Relaxed structures: HfMoCN

In HfMoCN, one N atom in 9 was replaced by O or P. All runs used one cell of 36 atoms, in which the atoms and the lattice relaxed.

O substituting for N in HfMoCN (P3m1), 1 in 9, relaxed in r2SCAN (VASP):
{"group": "R3m", "cell": {"a": 8.964, "c": 17.319}, "sites": [["C", "3a", 0, 0, 0.0072], ["C", "3a", 0, 0, 0.3393], ["C", "3a", 0, 0, 0.6729], ["C", "18c", 0.0006, 0.3326, 0.6729], ["Hf", "9b", 0.2211, 0.4422, 0.9175], ["Hf", "9b", 0.2217, 0.1109, 0.9161], ["Hf", "9b", 0.222, 0.111, 0.5826], ["Mo", "9b", 0.2208, 0.4416, 0.7482], ["Mo", "9b", 0.2218, 0.4437, 0.0824], ["Mo", "9b", 0.222, 0.111, 0.7491], ["N", "3a", 0, 0, 0.4945], ["N", "3a", 0, 0, 0.8281], ["N", "18c", 0.0012, 0.3341, 0.828], ["O", "3a", 0, 0, 0.1649]]}

O substituting for N in HfMoCN (P3m1), 1 in 9, relaxed in PBE (VASP):
{"group": "R3m", "cell": {"a": 8.993, "c": 17.385}, "sites": [["C", "3a", 0, 0, 0.0074], ["C", "3a", 0, 0, 0.3396], ["C", "3a", 0, 0, 0.673], ["C", "18c", 0.0006, 0.3326, 0.6731], ["Hf", "9b", 0.221, 0.4421, 0.9176], ["Hf", "9b", 0.2218, 0.1109, 0.9162], ["Hf", "9b", 0.222, 0.111, 0.5827], ["Mo", "9b", 0.2208, 0.4416, 0.7483], ["Mo", "9b", 0.2218, 0.4437, 0.0825], ["Mo", "9b", 0.2219, 0.111, 0.7492], ["N", "3a", 0, 0, 0.4941], ["N", "3a", 0, 0, 0.8277], ["N", "18c", 0.0012, 0.3339, 0.8276], ["O", "3a", 0, 0, 0.1646]]}

P substituting for N in HfMoCN (P3m1), 1 in 9, relaxed in r2SCAN (VASP):
{"group": "R3m", "cell": {"a": 9.063, "c": 17.406}, "sites": [["C", "3a", 0, 0, 0.0045], ["C", "3a", 0, 0, 0.3421], ["C", "3a", 0, 0, 0.6723], ["C", "18c", 0.0038, 0.3337, 0.3394], ["Hf", "9b", 0.2161, 0.4322, 0.9207], ["Hf", "9b", 0.2204, 0.1102, 0.9154], ["Hf", "9b", 0.2217, 0.1108, 0.5826], ["Mo", "9b", 0.2149, 0.4299, 0.7462], ["Mo", "9b", 0.2212, 0.1106, 0.4167], ["Mo", "9b", 0.2221, 0.4442, 0.4155], ["N", "3a", 0, 0, 0.4954], ["N", "3a", 0, 0, 0.8283], ["N", "18c", 0.0047, 0.3349, 0.4949], ["P", "3a", 0, 0, 0.16]]}

P substituting for N in HfMoCN (P3m1), 1 in 9, relaxed in PBE (VASP):
{"group": "R3m", "cell": {"a": 9.089, "c": 17.477}, "sites": [["C", "3a", 0, 0, 0.0049], ["C", "3a", 0, 0, 0.3422], ["C", "3a", 0, 0, 0.6725], ["C", "18c", 0.0038, 0.3338, 0.3396], ["Hf", "9b", 0.2166, 0.4332, 0.9208], ["Hf", "9b", 0.2207, 0.1103, 0.9155], ["Hf", "9b", 0.2219, 0.1109, 0.5828], ["Mo", "9b", 0.2148, 0.4296, 0.7462], ["Mo", "9b", 0.2214, 0.1107, 0.4168], ["Mo", "9b", 0.2221, 0.4443, 0.4156], ["N", "3a", 0, 0, 0.4949], ["N", "3a", 0, 0, 0.8279], ["N", "18c", 0.0045, 0.3349, 0.4945], ["P", "3a", 0, 0, 0.1596]]}
